Relaxed structures: BaTiO3

Shear strain was applied to BaTiO3 between [010] and [100]. The strain is the decrease of the right angle between them, in hundredths of a radian. Only the atoms relaxed in the strained cells.

BaTiO3 (Amm2), relaxed in HSE06 (our DFT code):
{"group": "Amm2", "cell": {"a": 3.941, "b": 5.711, "c": 5.753}, "sites": [["Ba", "2a", 0, 0, 0.0111], ["O", "2a", 0, 0, 0.4904], ["O", "4e", 0.5, 0.2416, 0.7369], ["Ti", "2b", 0.5, 0, 0.5275]]}

BaTiO3 (Amm2), relaxed in vdW-DF-C09 (SIESTA):
{"group": "Amm2", "cell": {"a": 3.97, "b": 5.661, "c": 5.673}, "sites": [["Ba", "2a", 0, 0, 0.0057], ["O", "2a", 0, 0, 0.4945], ["O", "4e", 0.5, 0.2467, 0.7425], ["Ti", "2b", 0.5, 0, 0.5175]]}

BaTiO3 (Amm2), +1.5% shear strain between [010] and [100], relaxed in HSE06 (our DFT code):
{"group": "C2", "cell": {"a": 5.711, "b": 5.753, "c": 3.941, "beta": 90.86}, "sites": [["Ba", "2a", 0, 0.9889, 0], ["O", "2a", 0, 0.5096, 0], ["O", "4c", 0.2416, 0.2631, 0.5005], ["Ti", "2b", 0, 0.4725, 0.5]]}

BaTiO3 (Amm2), +1.5% shear strain between [010] and [100], relaxed in PBEsol (our DFT code):
{"group": "C2", "cell": {"a": 5.657, "b": 5.678, "c": 3.95, "beta": 90.86}, "sites": [["Ba", "2a", 0, 0.9918, 0], ["O", "2a", 0, 0.5074, 0], ["O", "4c", 0.2455, 0.2596, 0.5002], ["Ti", "2b", 0, 0.4789, 0.5]]}

BaTiO3 (Amm2), +1.5% shear strain between [010] and [100], relaxed in r2SCAN (our DFT code):
{"group": "C2", "cell": {"a": 5.716, "b": 5.748, "c": 3.963, "beta": 90.86}, "sites": [["Ba", "2a", 0, 0.9904, 0], ["O", "2a", 0, 0.5085, 0], ["O", "4c", 0.243, 0.2617, 0.5004], ["Ti", "2b", 0, 0.4748, 0.5]]}

BaTiO3 (Amm2), +1.5% shear strain between [010] and [100], relaxed in vdW-DF-C09 (SIESTA):
{"group": "C2", "cell": {"a": 5.662, "b": 5.675, "c": 3.97, "beta": 90.86}, "sites": [["Ba", "2a", 0, 0.9942, 0], ["O", "2a", 0, 0.5056, 0], ["O", "4c", 0.2464, 0.2577, 0.5002], ["Ti", "2b", 0, 0.4819, 0.5]]}

BaTiO3 (Amm2), +3% shear strain between [010] and [100], relaxed in HSE06 (our DFT code):
{"group": "C2", "cell": {"a": 5.711, "b": 5.753, "c": 3.941, "beta": 91.72}, "sites": [["Ba", "2a", 0, 0.989, 0], ["O", "2a", 0, 0.5096, 0], ["O", "4c", 0.2415, 0.263, 0.501], ["Ti", "2b", 0, 0.4725, 0.5]]}

BaTiO3 (Amm2), +3% shear strain between [010] and [100], relaxed in PBEsol (our DFT code):
{"group": "C2", "cell": {"a": 5.658, "b": 5.678, "c": 3.95, "beta": 91.72}, "sites": [["Ba", "2a", 0, 0.9918, 0], ["O", "2a", 0, 0.5074, 0], ["O", "4c", 0.2455, 0.2595, 0.5004], ["Ti", "2b", 0, 0.4789, 0.5]]}

BaTiO3 (Amm2), +3% shear strain between [010] and [100], relaxed in r2SCAN (our DFT code):
{"group": "C2", "cell": {"a": 5.717, "b": 5.748, "c": 3.964, "beta": 91.72}, "sites": [["Ba", "2a", 0, 0.9905, 0], ["O", "2a", 0, 0.5085, 0], ["O", "4c", 0.243, 0.2617, 0.5008], ["Ti", "2b", 0, 0.4748, 0.5]]}

BaTiO3 (Amm2), +3% shear strain between [010] and [100], relaxed in vdW-DF-C09 (SIESTA):
{"group": "C2", "cell": {"a": 5.663, "b": 5.675, "c": 3.97, "beta": 91.72}, "sites": [["Ba", "2a", 0, 0.9944, 0], ["O", "2a", 0, 0.5056, 0], ["O", "4c", 0.2465, 0.2576, 0.5003], ["Ti", "2b", 0, 0.4821, 0.5]]}

BaTiO3 (Amm2), +4.5% shear strain between [010] and [100], relaxed in HSE06 (our DFT code):
{"group": "C2", "cell": {"a": 5.712, "b": 5.753, "c": 3.941, "beta": 92.58}, "sites": [["Ba", "2a", 0, 0.9892, 0], ["O", "2a", 0, 0.5096, 0], ["O", "4c", 0.2414, 0.263, 0.5016], ["Ti", "2b", 0, 0.4724, 0.5]]}

BaTiO3 (Amm2), +4.5% shear strain between [010] and [100], relaxed in PBEsol (our DFT code):
{"group": "C2", "cell": {"a": 5.658, "b": 5.678, "c": 3.951, "beta": 92.58}, "sites": [["Ba", "2a", 0, 0.9919, 0], ["O", "2a", 0, 0.5075, 0], ["O", "4c", 0.2454, 0.2595, 0.5007], ["Ti", "2b", 0, 0.4788, 0.5]]}

BaTiO3 (Amm2), +4.5% shear strain between [010] and [100], relaxed in r2SCAN (our DFT code):
{"group": "C2", "cell": {"a": 5.717, "b": 5.748, "c": 3.964, "beta": 92.58}, "sites": [["Ba", "2a", 0, 0.9906, 0], ["O", "2a", 0, 0.5085, 0], ["O", "4c", 0.2429, 0.2616, 0.5012], ["Ti", "2b", 0, 0.4748, 0.5]]}

BaTiO3 (Amm2), +4.5% shear strain between [010] and [100], relaxed in vdW-DF-C09 (SIESTA):
{"group": "C2", "cell": {"a": 5.664, "b": 5.675, "c": 3.971, "beta": 92.58}, "sites": [["Ba", "2a", 0, 0.9943, 0], ["O", "2a", 0, 0.5057, 0], ["O", "4c", 0.2465, 0.2576, 0.5004], ["Ti", "2b", 0, 0.482, 0.5]]}
